Relaxed structures: CsMgCl3

Films of CsMgCl3 with (10-10) faces were cut to different thicknesses. Each has the bulk's composition, and bare surfaces. Indices refer to the conventional cell of the ordered crystal (P63/mmc). The in-plane lattice was held at the bulk's, and all atoms relaxed.

The (10-10) surface of CsMgCl3 (P63/mmc), 6.2 Å film, relaxed in PBEsol (VASP):
10
Lattice="7.1987 0 0 0 6.1407 0 0 0 17.1505" pbc="T T F"
Cl 3.599 4.477 6.645
Cs 0 4.477 6.736
Cl 1.884 1.406 7.572
Cl 5.315 1.406 7.572
Mg 3.599 2.941 8.575
Mg 3.599 6.012 8.575
Cl 1.884 4.477 9.579
Cl 5.315 4.477 9.579
Cs 0 1.406 10.415
Cl 3.599 1.406 10.506

The (10-10) surface of CsMgCl3 (P63/mmc), 12.5 Å film, relaxed in PBEsol (VASP):
20
Lattice="7.1987 0 0 0 6.1407 0 0 0 23.3763" pbc="T T F"
Cl 3.599 4.477 6.591
Cs 0 4.477 6.741
Cl 1.87 1.406 7.571
Cl 5.328 1.406 7.571
Mg 3.599 2.932 8.511
Mg 3.599 6.021 8.511
Cl 1.914 4.477 9.551
Cl 5.284 4.477 9.551
Cl 3.599 1.406 10.487
Cs 0 1.406 10.664
Cs 3.599 4.477 12.713
Cl 0 4.477 12.889
Cl 1.685 1.406 13.825
Cl 5.514 1.406 13.825
Mg 0 2.951 14.865
Mg 0 6.002 14.865
Cl 1.729 4.477 15.805
Cl 5.47 4.477 15.805
Cs 3.599 1.406 16.635
Cl 0 1.406 16.785

The (10-10) surface of CsMgCl3 (P63/mmc), 18.7 Å film, relaxed in PBEsol (VASP):
30
Lattice="7.1987 0 0 0 6.1407 0 0 0 29.6021" pbc="T T F"
Cl 3.599 4.477 6.582
Cs 0 4.477 6.732
Cl 1.87 1.406 7.561
Cl 5.328 1.406 7.561
Mg 3.599 2.932 8.502
Mg 3.599 6.021 8.502
Cl 1.915 4.477 9.541
Cl 5.284 4.477 9.541
Cl 3.599 1.406 10.476
Cs 0 1.406 10.647
Cs 3.599 4.477 12.71
Cl 0 4.477 12.839
Cl 1.698 1.406 13.821
Cl 5.501 1.406 13.821
Mg 0 2.941 14.801
Mg 0 6.012 14.801
Cl 1.698 4.477 15.781
Cl 5.501 4.477 15.781
Cl 0 1.406 16.763
Cs 3.599 1.406 16.892
Cs 0 4.477 18.955
Cl 3.599 4.477 19.126
Cl 1.915 1.406 20.061
Cl 5.284 1.406 20.061
Mg 3.599 2.951 21.101
Mg 3.599 6.002 21.101
Cl 1.87 4.477 22.041
Cl 5.328 4.477 22.041
Cs 0 1.406 22.87
Cl 3.599 1.406 23.02
